NbMoSi (Fmmm)

This crystal was modelled from ZrMoSi (Fmmm; itself made from Ta2Si by substitution) by replacing Zr by Nb.

r2SCAN: meta-GGA DFT, gave the structure
HSE06: hybrid DFT, relaxed for itself

Computing times, on virtual CPUs of a shared AMD EPYC server
Method | k-points | One run
r2SCAN | 10×10×10 | 47 s on 1 CPU
r2SCAN+SOC | 10×10×10 | 2 min on 2 CPUs
HSE06 | 8×8×8 | 43 s on 6 CPUs
One run is the wall time to compute the 6-atom cell from scratch, at fixed geometry with those k-points, plus any analysis of its bands, orbitals and charges, which differs between methods.

The plasma energy is the unscreened one, from the bands' slopes on the Fermi surface, which was sampled on a fine grid of its own, and not on the k-mesh. It is not the plasmon's energy, which is shifted by transitions between bands. Among metals that have been measured, Drude fits to optical data mostly come within 10% of such values for simple and noble metals. They are up to about 40% lower for transition metals and their compounds, and lower still for strongly correlated ones. The mean over directions is a root mean square. The resistivity is only the part that phonons cause in a perfect, ordered crystal, by the Boltzmann equation with harmonic phonons and no thermal expansion. In tests, half of 74 compounds measured 1.1 to 2 times r2SCAN's value, or 1.2 to 2.1 times PBEsol's, in part from their defects. A quarter measured more, carbides often several times as much, and a few about a third less than was computed. With a mean free path under about 3 nm a real metal's resistivity begins to saturate. That is left out, and may be why PBEsol puts titanium's and vanadium's about 25% high. Vanadium's is 60% high in r2SCAN, which makes its coupling too strong. The mean over directions is the inverse of the mean conductivity, and is near a polycrystal's value. HSE06 tends to make a metal's bands too wide and its moments too large, so a GGA is often nearer to measurement.

The crystal is orthorhombic (Fmmm). Its primitive cell in JSON:
{"lattice_angstrom": [[0.0, 4.3161, 4.2175], [2.5211, 0.0, 4.2175], [2.5211, 4.3161, 0.0]], "species": ["Si", "Si", "Nb", "Nb", "Mo", "Mo"], "fractional": [[0.25, 0.25, 0.25], [0.75, 0.75, 0.75], [0.1613, 0.1613, 0.8387], [0.8387, 0.8387, 0.1613], [0.3407, 0.6593, 0.3407], [0.6593, 0.3407, 0.6593]]}

Method | Formation energy (eV/atom) | Volume per atom (Å³) | Resistivity from phonons at 300 K (mean over directions), in μΩ cm | Drude plasma energy (mean over directions), in eV
r2SCAN | −0.456 | 15.30 | 48.2 | 4.13
HSE06 | −0.477 | 15.12 | n/a | n/a

It has no band gap in r2SCAN, and the states at the Fermi level are mainly Mo d and Nb d. It has none in HSE06 either.

At 0 K, r2SCAN finds no imaginary vibration in a supercell of 162 atoms.